Relaxed structures: Fe5GaP

One point defect at a time was put into Fe5GaP: Fe-on-P antisite; Ga-on-P antisite. The perfect cell has 28 atoms. Its lattice was held, and the atoms relaxed.

Fe5GaP (P4/mmm), spin-polarized, relaxed in PBEsol (our DFT code):
{"group": "P4/mmm", "cell": {"a": 3.626, "c": 6.213}, "sites": [["Fe", "1a", 0, 0, 0], ["Fe", "4i", 0, 0.5, 0.2844], ["Ga", "1c", 0.5, 0.5, 0], ["P", "1b", 0, 0, 0.5]]}

A neutral Fe-on-P antisite in Fe5GaP (P4/mmm), 28-atom cell, spin-polarized, relaxed in PBEsol (our DFT code):
{"group": "I4/mmm", "cell": {"a": 7.251, "c": 12.427}, "sites": [["Fe", "2a", 0, 0, 0], ["Fe", "4d", 0, 0.5, 0.25], ["Fe", "4e", 0, 0, 0.2423], ["Fe", "16n", 0, 0.2489, 0.3921], ["Fe", "16n", 0, 0.2551, 0.1098], ["Ga", "8f", 0.25, 0.25, 0.25], ["P", "2b", 0, 0, 0.5], ["P", "4c", 0, 0.5, 0]]}

A neutral Fe-on-P antisite in Fe5GaP (P4/mmm), 28-atom cell, spin-polarized, relaxed in r2SCAN (VASP):
{"group": "I4/mmm", "cell": {"a": 7.306, "c": 12.897}, "sites": [["Fe", "2a", 0, 0, 0], ["Fe", "4d", 0, 0.5, 0.25], ["Fe", "4e", 0, 0, 0.2419], ["Fe", "16n", 0, 0.2482, 0.3912], ["Fe", "16n", 0, 0.2559, 0.1105], ["Ga", "8f", 0.25, 0.25, 0.25], ["P", "2b", 0, 0, 0.5], ["P", "4c", 0, 0.5, 0]]}

A neutral Ga-on-P antisite in Fe5GaP (P4/mmm), 28-atom cell, spin-polarized, relaxed in PBEsol (our DFT code):
{"group": "I4/mmm", "cell": {"a": 7.251, "c": 12.427}, "sites": [["Fe", "4d", 0, 0.5, 0.25], ["Fe", "4e", 0, 0, 0.2445], ["Fe", "16n", 0, 0.2481, 0.3919], ["Fe", "16n", 0, 0.2596, 0.112], ["Ga", "2a", 0, 0, 0], ["Ga", "8f", 0.25, 0.25, 0.25], ["P", "2b", 0, 0, 0.5], ["P", "4c", 0, 0.5, 0]]}

A neutral Ga-on-P antisite in Fe5GaP (P4/mmm), 28-atom cell, spin-polarized, relaxed in r2SCAN (VASP):
{"group": "I4/mmm", "cell": {"a": 7.306, "c": 12.897}, "sites": [["Fe", "4d", 0, 0.5, 0.25], ["Fe", "4e", 0, 0, 0.2457], ["Fe", "16n", 0, 0.2477, 0.3913], ["Fe", "16n", 0, 0.2591, 0.1117], ["Ga", "2a", 0, 0, 0], ["Ga", "8f", 0.25, 0.25, 0.25], ["P", "2b", 0, 0, 0.5], ["P", "4c", 0, 0.5, 0]]}
